Magnetic moments of RbAg2FeO3 (Pnma)

The starting structure is that of KNa2GaO3 (Pnma), with Ga replaced by Fe, Na replaced by Ag, and K replaced by Rb.

VASP relaxed the atoms and the lattice in PBE+U, with PBE PAW potentials (O, Fe_pv, Rb_sv, Ag), a 520 eV cutoff, Gaussian smearing of 0.05 eV, U = 5.3 eV on Fe d and 3×4×2 k-points along the computed cell's own vectors. r2SCAN was run once at that geometry, with no U, from the same starting spins. The spins are collinear and spin–orbit coupling is left out, so no moment has an orbital part. An atom's moment is the part within a sphere round it, so the atoms' moments needn't add up to the cell's. In a test, such moments on V to Ni lay typically 0.2 to 0.4 μB from measured ordered moments. In a test, a search of spin orders like the one below ended with antiparallel spins for three in four known antiferromagnets, and with parallel ones for seven in eight ferromagnets.

Computing times, on virtual CPUs of a shared server
Method | k-points | Work | Runs | Total CPU time
PBE+U (VASP) | 3×4×2 | 1 cell of 28 atoms, relaxed | 7 | 4.5 h
r2SCAN (VASP) | 3×4×2 | 1 cell of 28 atoms, fixed geometry | 1 | 76 min
A total includes any relaxation, mostly from another method's geometry, and further runs for band edges, spin states, other properties or references, whose cells and meshes can differ.

The PBE+U formation energy is against the pure elements, each relaxed by the same method but with no U on Fe. It includes the fitted corrections of Wang et al. (2021) that the Materials Project uses: −0.687 eV for each O and −2.256 eV for each Fe. In a test on known compounds, such values lay typically 0.05 eV per atom from measured enthalpies, and over 0.18 in one case of ten. It doesn't show whether the crystal is stable against other compounds.

Net spin moment of the 28-atom cell: PBE+U gives 0.00 μB, r2SCAN gives 0.00 μB
Formation energy: PBE+U gives −0.983 eV/atom
Volume: PBE+U gives 16.27 Å³ per atom

In PBE+U the state given has antiparallel spins that cancel, and a gap at the computed k-points. Its spins started with sizes of 5 μB on Fe. The crystal was first relaxed from a start with parallel spins, and two other patterns of signs were then tried at that geometry. The lower lay 90 meV per atom of Fe below the first state, so it was relaxed in its turn and is the one given. The first had parallel spins, with a net moment of 20.00 μB for this cell. An order that wasn't tried may lie lower. The relaxation kept the symmetry of the atoms and their starting spins. Any distortions of under 0.02 Å were then averaged out.

The crystal is orthorhombic (Pnma). Its 28-atom cell in JSON:
{"lattice_angstrom": [[6.998, 0.0, 0.0], [0.0, 6.344, 0.0], [0.0, 0.0, 10.262]], "species": ["O", "O", "O", "O", "O", "O", "O", "O", "O", "O", "O", "O", "Fe", "Fe", "Fe", "Fe", "Rb", "Rb", "Rb", "Rb", "Ag", "Ag", "Ag", "Ag", "Ag", "Ag", "Ag", "Ag"], "fractional": [[0.2046, 0.25, 0.671], [0.0, 0.5, 0.0], [0.0, 0.0, 0.0], [0.6708, 0.25, 0.1324], [0.3292, 0.75, 0.8676], [0.1708, 0.25, 0.3676], [0.8292, 0.75, 0.6324], [0.2954, 0.75, 0.171], [0.5, 0.0, 0.5], [0.5, 0.5, 0.5], [0.7954, 0.75, 0.329], [0.7046, 0.25, 0.829], [0.3413, 0.25, 0.5117], [0.8413, 0.25, 0.9883], [0.1587, 0.75, 0.0117], [0.6587, 0.75, 0.4883], [0.1657, 0.75, 0.4727], [0.3343, 0.25, 0.9727], [0.8343, 0.25, 0.5273], [0.6657, 0.75, 0.0273], [0.4754, 0.4761, 0.2561], [0.0246, 0.5239, 0.7561], [0.9754, 0.4761, 0.2439], [0.4754, 0.0239, 0.2561], [0.5246, 0.5239, 0.7439], [0.5246, 0.9761, 0.7439], [0.0246, 0.9761, 0.7561], [0.9754, 0.0239, 0.2439]]}

Spin moments in μB, in the same order of atoms:
PBE+U: 0.15 0.00 0.00 −0.14 0.14 0.14 −0.14 0.15 0.00 0.00 −0.14 −0.14 4.13 −4.13 4.13 −4.13 0.00 0.00 0.00 0.00 0.00 0.00 0.00 0.00 0.00 0.00 0.00 0.00
r2SCAN: 0.20 0.00 0.00 −0.19 0.19 0.19 −0.19 0.20 0.00 0.00 −0.20 −0.20 3.87 −3.87 3.87 −3.87 0.00 0.00 0.00 0.00 0.00 0.00 0.00 0.00 0.00 0.00 0.00 0.00